Relaxed structures: Zr2TaNbN4

In Zr2TaNbN4, every Zr atom was replaced by Ti or Hf. Each began in the structure of Zr2TaNbN4, and the atoms and the lattice relaxed within its symmetry.

Zr2TaNbN4 (Pmm2), relaxed in PBEsol (GPAW):
{"group": "Pmm2", "cell": {"a": 3.044, "b": 5.467, "c": 5.292}, "sites": [["N", "2g", 0, 0.2536, 0.0107], ["N", "2h", 0.5, 0.2475, 0.4891], ["Nb", "1a", 0, 0, 0.3331], ["Ta", "1d", 0.5, 0.5, 0.1685], ["Zr", "1b", 0, 0.5, 0.6631], ["Zr", "1c", 0.5, 0, 0.8357]]}

Zr2TaNbN4 (Pmm2), relaxed in rVV10 (VASP):
{"group": "Pmm2", "cell": {"a": 3.099, "b": 5.597, "c": 5.386}, "sites": [["N", "2g", 0, 0.2539, 0.0108], ["N", "2h", 0.5, 0.248, 0.4889], ["Nb", "1a", 0, 0, 0.3336], ["Ta", "1d", 0.5, 0.5, 0.1684], ["Zr", "1b", 0, 0.5, 0.6627], ["Zr", "1c", 0.5, 0, 0.8358]]}

Zr2TaNbN4 (Pmm2), relaxed in r2SCAN+rVV10 (VASP):
{"group": "Pmm2", "cell": {"a": 3.066, "b": 5.537, "c": 5.33}, "sites": [["N", "2g", 0, 0.2552, 0.0094], ["N", "2h", 0.5, 0.25, 0.4902], ["Nb", "1a", 0, 0, 0.3338], ["Ta", "1d", 0.5, 0.5, 0.1687], ["Zr", "1b", 0, 0.5, 0.6625], ["Zr", "1c", 0.5, 0, 0.8359]]}

Zr2TaNbN4 (Pmm2), relaxed in optB88-vdW (CP2K):
{"group": "Pmm2", "cell": {"a": 3.081, "b": 5.561, "c": 5.355}, "sites": [["N", "2g", 0, 0.256, 0.0124], ["N", "2h", 0.5, 0.2492, 0.4873], ["Nb", "1a", 0, 0, 0.3336], ["Ta", "1d", 0.5, 0.5, 0.1687], ["Zr", "1b", 0, 0.5, 0.6631], ["Zr", "1c", 0.5, 0, 0.8354]]}

Ti2TaNbN4 (Pmm2), relaxed in rVV10 (VASP):
{"group": "Pmm2", "cell": {"a": 2.983, "b": 5.418, "c": 5.161}, "sites": [["N", "2g", 0, 0.2501, 0.9963], ["N", "2h", 0.5, 0.2517, 0.5036], ["Nb", "1a", 0, 0, 0.334], ["Ta", "1d", 0.5, 0.5, 0.1682], ["Ti", "1b", 0, 0.5, 0.6636], ["Ti", "1c", 0.5, 0, 0.8342]]}

Ti2TaNbN4 (Pmm2), relaxed in optB88-vdW (CP2K):
{"group": "Pmm2", "cell": {"a": 2.963, "b": 5.379, "c": 5.125}, "sites": [["N", "2g", 0, 0.252, 0.9973], ["N", "2h", 0.5, 0.2531, 0.5026], ["Nb", "1a", 0, 0, 0.3342], ["Ta", "1d", 0.5, 0.5, 0.1683], ["Ti", "1b", 0, 0.5, 0.6639], ["Ti", "1c", 0.5, 0, 0.8337]]}

Hf2TaNbN4 (Pmm2), relaxed in rVV10 (VASP):
{"group": "Pmm2", "cell": {"a": 3.077, "b": 5.578, "c": 5.347}, "sites": [["Hf", "1b", 0, 0.5, 0.6625], ["Hf", "1c", 0.5, 0, 0.8357], ["N", "2g", 0, 0.2523, 0.0046], ["N", "2h", 0.5, 0.2496, 0.4952], ["Nb", "1a", 0, 0, 0.3349], ["Ta", "1d", 0.5, 0.5, 0.1675]]}

Hf2TaNbN4 (Pmm2), relaxed in r2SCAN+rVV10 (VASP):
{"group": "Pmm2", "cell": {"a": 3.04, "b": 5.509, "c": 5.285}, "sites": [["Hf", "1b", 0, 0.5, 0.6626], ["Hf", "1c", 0.5, 0, 0.8353], ["N", "2g", 0, 0.2532, 0.0023], ["N", "2h", 0.5, 0.2517, 0.4973], ["Nb", "1a", 0, 0, 0.3347], ["Ta", "1d", 0.5, 0.5, 0.1681]]}

Hf2TaNbN4 (Pmm2), relaxed in optB88-vdW (CP2K):
{"group": "Pmm2", "cell": {"a": 3.051, "b": 5.525, "c": 5.302}, "sites": [["Hf", "1b", 0, 0.5, 0.6629], ["Hf", "1c", 0.5, 0, 0.8351], ["N", "2g", 0, 0.2535, 0.0035], ["N", "2h", 0.5, 0.2513, 0.4962], ["Nb", "1a", 0, 0, 0.3348], ["Ta", "1d", 0.5, 0.5, 0.1678]]}

Ti2TaNbN4 (Pmm2), held on the lattice of Zr2TaNbN4, relaxed in PBEsol (GPAW):
{"group": "Pmm2", "cell": {"a": 3.044, "b": 5.469, "c": 5.291}, "sites": [["N", "2g", 0, 0.2513, 0.0016], ["N", "2h", 0.5, 0.2507, 0.4985], ["Nb", "1a", 0, 0, 0.3336], ["Ta", "1d", 0.5, 0.5, 0.169], ["Ti", "1b", 0, 0.5, 0.662], ["Ti", "1c", 0.5, 0, 0.8354]]}

Ti2TaNbN4 (Pmm2), held on the lattice of Zr2TaNbN4, relaxed in rVV10 (VASP):
{"group": "Pmm2", "cell": {"a": 3.099, "b": 5.597, "c": 5.386}, "sites": [["N", "2g", 0, 0.2518, 0.0017], ["N", "2h", 0.5, 0.2514, 0.4984], ["Nb", "1a", 0, 0, 0.3339], ["Ta", "1d", 0.5, 0.5, 0.1693], ["Ti", "1b", 0, 0.5, 0.6602], ["Ti", "1c", 0.5, 0, 0.8363]]}

Ti2TaNbN4 (Pmm2), held on the lattice of Zr2TaNbN4, relaxed in optB88-vdW (CP2K):
{"group": "Pmm2", "cell": {"a": 3.081, "b": 5.561, "c": 5.355}, "sites": [["N", "2g", 0, 0.2539, 0.0031], ["N", "2h", 0.5, 0.2529, 0.497], ["Nb", "1a", 0, 0, 0.334], ["Ta", "1d", 0.5, 0.5, 0.1694], ["Ti", "1b", 0, 0.5, 0.6605], ["Ti", "1c", 0.5, 0, 0.8358]]}
